Monoclinic Ba4SiGe3 from first principles

Ba4SiGe3 was modelled from SrGe (Cmcm) by replacing 25% of the Ge by Si in an ordered pattern, then replacing Sr by Ba.

The geometry is from r2SCAN (500 eV cutoff) under symmetry constraints. Values from the hybrid HSE06, PBEsol and the machine-learned potential SevenNet-l3i5 follow a separate relaxation.

Computing times, on virtual CPUs of a shared AMD EPYC server
Method | k-points | One run
r2SCAN | 7×7×7 | 2.5 min on 2 CPUs
PBEsol | 7×7×7 | 2.5 min on 1 CPU
r2SCAN+D3(BJ)+SOC | 7×7×7 | 3.6 min on 4 CPUs
HSE06 | 6×6×6 | 1.8 min on 8 CPUs
SevenNet-l3i5 | n/a | under 1 s on 1 CPU
One run is the wall time to compute the 8-atom cell from scratch, at fixed geometry with those k-points, plus any analysis of its bands, orbitals and charges, which differs between methods.

HSE06 tends to make a metal's bands too wide and its moments too large, so a GGA is often nearer to measurement. The density of states is a broadened average over interpolated bands, and can be 20% or more from the value at the Fermi level itself.

The crystal is monoclinic, Cm (No. 8), with a = 10.159 Å, b = 8.549 Å, c = 6.542 Å, β = 112.8°. Its sites are Si 2a (0.6554, 0, 0.120); Ge 2a (0.1570, 0, 0.129), 4b (0.0938, 0.255, 0.875); Ba 2a (0.8077, 0, 0.724), 2a (0.3053, 0, 0.728), 4b (0.4436, 0.249, 0.274).

At 0 K, PBEsol finds no imaginary vibration at the zone centre.

Property | Method and value
Formation energy (eV/atom) | r2SCAN gives −0.670, HSE06 gives −0.610, PBEsol gives −0.616, SevenNet-l3i5 gives −0.583
Volume per atom (Å³) | r2SCAN gives 32.72, HSE06 gives 32.68, PBEsol gives 31.17, SevenNet-l3i5 gives 33.91
Bulk modulus (GPa) | r2SCAN gives 33, PBEsol gives 34, SevenNet-l3i5 gives 23
Density of states at E_F (states/eV per atom) | r2SCAN gives 0.28, HSE06 gives 0.21, PBEsol gives 0.35
Shear modulus (GPa) | r2SCAN gives 20, PBEsol gives 19, SevenNet-l3i5 gives 14
Debye temperature from elasticity (K) | r2SCAN gives 207, PBEsol gives 199, SevenNet-l3i5 gives 172
Highest phonon at Γ (cm⁻¹) | PBEsol gives 268, SevenNet-l3i5 gives 222

It has no band gap in r2SCAN, and the states at the Fermi level are mainly Ba d and Ge p. It has none in HSE06 either.